Relaxed structures: CdGeAs2

The amount of Ga in CdGeAs2 was varied, by putting it in place of one Cd atom in cells of 32 and 16 atoms. In each cell the atoms and the lattice relaxed.

Ga substituting for Cd in CdGeAs2 (I-42d), 12.5% Ga, relaxed in r2SCAN (VASP):
{"group": "I-4", "cell": {"a": 8.444, "c": 22.635}, "sites": [["As", "8g", 0.0123, 0.7345, 0.9392], ["As", "8g", 0.0137, 0.2479, 0.6907], ["As", "8g", 0.0148, 0.236, 0.1868], ["As", "8g", 0.0156, 0.7402, 0.4352], ["Cd", "2a", 0, 0, 0], ["Cd", "2b", 0, 0, 0.5], ["Cd", "2c", 0, 0.5, 0.25], ["Cd", "8g", 0.2474, 0.2519, 0.8744], ["Ga", "2d", 0, 0.5, 0.75], ["Ge", "4e", 0, 0, 0.2487], ["Ge", "4f", 0, 0.5, 0.0031], ["Ge", "8g", 0.2435, 0.7481, 0.8747]]}

Ga substituting for Cd in CdGeAs2 (I-42d), 12.5% Ga, relaxed in PBEsol (VASP):
{"group": "I-4", "cell": {"a": 8.402, "c": 22.643}, "sites": [["As", "8g", 0.011, 0.7359, 0.9393], ["As", "8g", 0.0121, 0.2478, 0.6905], ["As", "8g", 0.013, 0.2379, 0.1868], ["As", "8g", 0.0137, 0.7419, 0.4352], ["Cd", "2a", 0, 0, 0], ["Cd", "2b", 0, 0, 0.5], ["Cd", "2c", 0, 0.5, 0.25], ["Cd", "8g", 0.2471, 0.252, 0.8745], ["Ga", "2d", 0, 0.5, 0.75], ["Ge", "4e", 0, 0, 0.2484], ["Ge", "4f", 0, 0.5, 0.0032], ["Ge", "8g", 0.2439, 0.7482, 0.8747]]}

Ga substituting for Cd in CdGeAs2 (I-42d), 25% Ga, relaxed in r2SCAN (VASP):
16
Lattice="-2.9598 2.9687 5.69 2.9598 -2.9687 5.69 5.9485 5.9664 0" pbc="T T T"
Ge 5.941 2.99 2.861
Cd 2.982 5.959 2.892
As 1.546 1.546 4.176
As 4.432 4.291 4.319
Ge 2.98 -2.885 5.69
Cd 0.006 0.003 5.685
Ge 2.954 2.899 5.69
As 1.623 -1.48 7.134
As 4.311 1.494 7.134
As -1.553 1.586 7.142
As 1.567 4.366 7.142
Ge 2.967 0.007 8.51
Ga 0.007 2.976 8.483
As 1.428 1.437 9.866
As 4.491 4.659 10.009
Cd 2.969 2.981 11.375

Ga substituting for Cd in CdGeAs2 (I-42d), 25% Ga, relaxed in PBEsol (VASP):
16
Lattice="-2.9579 2.9629 5.6848 2.9579 -2.9629 5.6848 5.9102 5.9201 0" pbc="T T T"
Ge 5.912 2.959 2.86
Cd 2.954 5.922 2.894
As 1.533 1.529 4.176
As 4.411 4.28 4.309
Ge 2.972 -2.888 5.684
Cd 0.019 0.001 5.683
Cd 5.894 -0.004 5.683
Ge 2.941 2.885 5.684
As 1.606 -1.484 7.128
As 4.307 1.481 7.128
As -1.544 1.567 7.123
As 1.541 4.356 7.123
Ge 2.957 -0.001 8.508
Ga -0.001 2.961 8.489
As 1.422 1.431 9.86
As 4.454 4.6 9.994
